Relaxed structures: K2NaBP2

In K2NaBP2, a fraction x of the Na atoms was replaced by Li. Every composition used one cell of 12 atoms with 2 of these sites, and the atoms and the lattice relaxed.

K2NaBP2 (C2/m), relaxed in PBEsol (GPAW):
{"group": "C2/m", "cell": {"a": 12.434, "b": 4.936, "c": 11.933, "beta": 120.41}, "sites": [["B", "2a", 0, 0, 0], ["B", "2c", 0, 0, 0.5], ["K", "4i", 0.0182, 0.5, 0.1781], ["K", "4i", 0.1757, 0.5, 0.59], ["Na", "4i", 0.2012, 0, 0.8667], ["P", "4i", 0.0343, 0, 0.3722], ["P", "4i", 0.1656, 0, 0.0913]]}

K2NaBP2 (C2/m), relaxed in SOGGA (VASP):
{"group": "C2/m", "cell": {"a": 12.393, "b": 4.934, "c": 11.924, "beta": 120.25}, "sites": [["B", "2a", 0, 0, 0], ["B", "2c", 0, 0, 0.5], ["K", "4i", 0.0172, 0.5, 0.1771], ["K", "4i", 0.1751, 0.5, 0.5901], ["Na", "4i", 0.2013, 0, 0.8668], ["P", "4i", 0.0337, 0, 0.3716], ["P", "4i", 0.1658, 0, 0.0914]]}

K2NaBP2 (C2/m), relaxed in AM05 (VASP):
{"group": "C2/m", "cell": {"a": 12.642, "b": 4.978, "c": 12.077, "beta": 120.7}, "sites": [["B", "2a", 0, 0, 0], ["B", "2c", 0, 0, 0.5], ["K", "4i", 0.0187, 0.5, 0.1784], ["K", "4i", 0.1752, 0.5, 0.5903], ["Na", "4i", 0.2019, 0, 0.8671], ["P", "4i", 0.0326, 0, 0.373], ["P", "4i", 0.1634, 0, 0.0887]]}

K2NaBP2 (C2/m), relaxed in LDA (SIESTA):
{"group": "C2/m", "cell": {"a": 12.102, "b": 4.873, "c": 11.728, "beta": 119.94}, "sites": [["B", "2a", 0, 0, 0], ["B", "2c", 0, 0, 0.5], ["K", "4i", 0.0145, 0.5, 0.1756], ["K", "4i", 0.1756, 0.5, 0.5892], ["Na", "4i", 0.2009, 0, 0.8669], ["P", "4i", 0.0353, 0, 0.3692], ["P", "4i", 0.1699, 0, 0.0948]]}

K4NaLiB2P4 (Cm), relaxed in SOGGA (VASP):
{"group": "Cm", "cell": {"a": 12.018, "b": 4.862, "c": 11.874, "beta": 120.37}, "sites": [["B", "2a", 0.0101, 0, 0.5067], ["B", "2a", 0.4865, 0.5, 0.9919], ["K", "2a", 0.0067, 0.5, 0.1696], ["K", "2a", 0.1855, 0.5, 0.5971], ["K", "2a", 0.3289, 0, 0.4083], ["K", "2a", 0.4907, 0, 0.8265], ["Li", "2a", 0.2031, 0, 0.8715], ["Na", "2a", 0.2929, 0.5, 0.1334], ["P", "2a", 0.033, 0, 0.37], ["P", "2a", 0.1578, 0, 0.0741], ["P", "2a", 0.3154, 0.5, 0.9064], ["P", "2a", 0.4895, 0.5, 0.6443]]}

K4NaLiB2P4 (Cm), relaxed in AM05 (VASP):
{"group": "Cm", "cell": {"a": 12.241, "b": 4.912, "c": 12.004, "beta": 120.56}, "sites": [["B", "2a", 0.003, 0.5, 0.4936], ["B", "2a", 0.4953, 0.5, 0.0079], ["K", "2a", 0.0868, 0, 0.4021], ["K", "2a", 0.1657, 0.5, 0.1744], ["K", "2a", 0.337, 0, 0.8291], ["K", "2a", 0.4197, 0.5, 0.5914], ["Li", "2a", 0.332, 0, 0.1289], ["Na", "2a", 0.1598, 0.5, 0.8676], ["P", "2a", 0.0836, 0, 0.9274], ["P", "2a", 0.1602, 0.5, 0.6289], ["P", "2a", 0.3468, 0, 0.3576], ["P", "2a", 0.41, 0.5, 0.0911]]}

K4NaLiB2P4 (Cm), relaxed in LDA (SIESTA):
{"group": "Cm", "cell": {"a": 11.804, "b": 4.806, "c": 11.689, "beta": 120.21}, "sites": [["B", "2a", 0.0092, 0, 0.5058], ["B", "2a", 0.4875, 0.5, 0.9933], ["K", "2a", 0.0048, 0.5, 0.1691], ["K", "2a", 0.1852, 0.5, 0.5951], ["K", "2a", 0.3282, 0, 0.4082], ["K", "2a", 0.4917, 0, 0.8276], ["Li", "2a", 0.2037, 0, 0.8716], ["Na", "2a", 0.2937, 0.5, 0.1335], ["P", "2a", 0.0349, 0, 0.3678], ["P", "2a", 0.1625, 0, 0.0796], ["P", "2a", 0.3127, 0.5, 0.9035], ["P", "2a", 0.4858, 0.5, 0.6449]]}

K2LiBP2 (C2/m), relaxed in SOGGA (VASP):
{"group": "C2/m", "cell": {"a": 11.716, "b": 4.781, "c": 11.601, "beta": 119.22}, "sites": [["B", "2a", 0, 0, 0], ["B", "2d", 0, 0.5, 0.5], ["K", "4i", 0.0824, 0, 0.3997], ["K", "4i", 0.1645, 0.5, 0.1701], ["Li", "4i", 0.1662, 0.5, 0.8757], ["P", "4i", 0.0968, 0, 0.9206], ["P", "4i", 0.1541, 0.5, 0.6458]]}

K2LiBP2 (C2/m), relaxed in AM05 (VASP):
{"group": "C2/m", "cell": {"a": 11.917, "b": 4.837, "c": 11.733, "beta": 119.42}, "sites": [["B", "2a", 0, 0, 0], ["B", "2d", 0, 0.5, 0.5], ["K", "4i", 0.0815, 0, 0.3992], ["K", "4i", 0.1662, 0.5, 0.1709], ["Li", "4i", 0.1663, 0.5, 0.8757], ["P", "4i", 0.0961, 0, 0.9226], ["P", "4i", 0.1526, 0.5, 0.6441]]}

K2LiBP2 (C2/m), relaxed in r2SCAN (GPAW):
{"group": "C2/m", "cell": {"a": 11.912, "b": 4.84, "c": 11.726, "beta": 119.37}, "sites": [["B", "2a", 0, 0, 0], ["B", "2d", 0, 0.5, 0.5], ["K", "4i", 0.0826, 0, 0.3999], ["K", "4i", 0.1658, 0.5, 0.1716], ["Li", "4i", 0.1661, 0.5, 0.8752], ["P", "4i", 0.0947, 0, 0.9215], ["P", "4i", 0.1529, 0.5, 0.6426]]}

K2LiBP2 (C2/m), relaxed in LDA (SIESTA):
{"group": "C2/m", "cell": {"a": 11.556, "b": 4.73, "c": 11.47, "beta": 119.27}, "sites": [["B", "2a", 0, 0, 0], ["B", "2d", 0, 0.5, 0.5], ["K", "4i", 0.0835, 0, 0.4013], ["K", "4i", 0.1647, 0.5, 0.1692], ["Li", "4i", 0.1657, 0.5, 0.8753], ["P", "4i", 0.0961, 0, 0.9167], ["P", "4i", 0.1587, 0.5, 0.6464]]}
